Relaxed structures: MgCdGe2O4

In MgCdGe2O4, every Cd atom was replaced by Cu or Zn. Each began in the structure of MgCdGe2O4, and the atoms and the lattice relaxed within its symmetry.

MgZnGe2O4 (Pm), held on the lattice of MgCdGe2O4, relaxed in PBE (VASP):
{"group": "Pm", "cell": {"a": 5.75, "b": 3.305, "c": 7.774, "beta": 101.53}, "sites": [["Ge", "1a", 0.5683, 0, 0.2831], ["Ge", "1b", 0.2718, 0.5, 0.5706], ["Mg", "1a", 0.6652, 0, 0.7881], ["O", "1a", 0.0023, 0, 0.8803], ["O", "1a", 0.4748, 0, 0.5177], ["O", "1b", 0.3763, 0.5, 0.2024], ["O", "1b", 0.471, 0.5, 0.7984], ["Zn", "1b", 0.1704, 0.5, 0.9594]]}
